Relaxed structures: Y4PtSe2S

In Y4PtSe2S, one Y atom in 16 (next to 1 Pt, 2 S and 3 Se) was replaced by Er or Lu. All runs used one cell of 32 atoms, in which the atoms and the lattice relaxed.

Y4PtSe2S (P2/m), relaxed in r2SCAN:
{"group": "P2/m", "cell": {"a": 7.088, "b": 3.984, "c": 7.128, "beta": 109.21}, "sites": [["Pt", "1a", 0, 0, 0], ["S", "1e", 0.5, 0.5, 0], ["Se", "1f", 0, 0.5, 0.5], ["Se", "1g", 0.5, 0, 0.5], ["Y", "2m", 0.2539, 0, 0.7644], ["Y", "2n", 0.2367, 0.5, 0.2295]]}

Y4PtSe2S (P2/m), relaxed in PBEsol:
{"group": "P2/m", "cell": {"a": 6.982, "b": 3.933, "c": 7.008, "beta": 109.06}, "sites": [["Pt", "1a", 0, 0, 0], ["S", "1e", 0.5, 0.5, 0], ["Se", "1f", 0, 0.5, 0.5], ["Se", "1g", 0.5, 0, 0.5], ["Y", "2m", 0.2572, 0, 0.7624], ["Y", "2n", 0.2425, 0.5, 0.2343]]}

Lu substituting for Y (next to 1 Pt, 2 S and 3 Se) in Y4PtSe2S (P2/m), 1 in 16, relaxed in r2SCAN:
32
Lattice="4.7464 0 6.7121 -7.0798 7.9555 0.0167 -7.0798 -7.9555 0.0167" pbc="T T T"
Pt -7.079 -3.981 0.016
S -10.617 -1.995 0.028
S -10.617 1.995 0.028
Pt -7.079 3.981 0.016
Y -5.942 -1.984 1.549
Y -5.942 1.984 1.549
Y -5.935 -5.965 1.559
Y -9.425 -3.992 1.605
Y -9.446 0 1.615
Y -2.338 0 1.585
Y -9.425 3.992 1.605
Y -5.935 5.965 1.559
Se -4.702 -3.971 3.369
Se -8.248 -1.993 3.377
Se -1.147 -1.961 3.383
Se -4.7 0 3.368
Se 2.327 0 3.391
Se -8.248 1.993 3.377
Se -1.147 1.961 3.383
Se -4.702 3.971 3.369
Y 0.017 -3.977 5.136
Y 0.017 3.977 5.136
Y -3.473 -5.966 5.184
Y -3.469 -1.985 5.193
Y -7.06 0 5.154
Lu -0.014 0 5.167
Y -3.469 1.985 5.193
Y -3.473 5.966 5.184
S 1.197 -1.958 6.693
Pt -9.406 0 6.742
Pt -2.327 0 6.724
S 1.197 1.958 6.693

Lu substituting for Y (next to 1 Pt, 2 S and 3 Se) in Y4PtSe2S (P2/m), 1 in 16, relaxed in PBEsol:
32
Lattice="4.6883 0 6.6131 -6.9752 7.855 0.0038 -6.9752 -7.855 0.0038" pbc="T T T"
Pt -6.975 -3.93 0.003
S -10.46 -1.969 0.009
S -10.46 1.969 0.009
Pt -6.975 3.93 0.003
Y -5.823 -1.958 1.546
Y -5.823 1.958 1.546
Y -5.816 -5.889 1.554
Y -9.311 -3.945 1.576
Y -9.331 0 1.588
Y -2.331 0 1.569
Y -9.311 3.945 1.576
Y -5.816 5.889 1.554
Se -4.627 -3.92 3.307
Se -8.12 -1.968 3.307
Se -1.124 -1.936 3.326
Se -4.626 0 3.307
Se 2.3 0 3.338
Se -1.124 1.936 3.326
Se -8.12 1.968 3.307
Se -4.627 3.92 3.307
Y 0.053 -3.926 5.04
Y -6.921 0 5.046
Y 0.053 3.926 5.04
Y -3.44 -5.891 5.062
Y -3.438 -1.96 5.072
Lu 0.031 0 5.068
Y -3.438 1.96 5.072
Y -3.44 5.891 5.062
S 1.192 -1.936 6.589
Pt -9.257 0 6.618
Pt -2.28 0 6.611
S 1.192 1.936 6.589
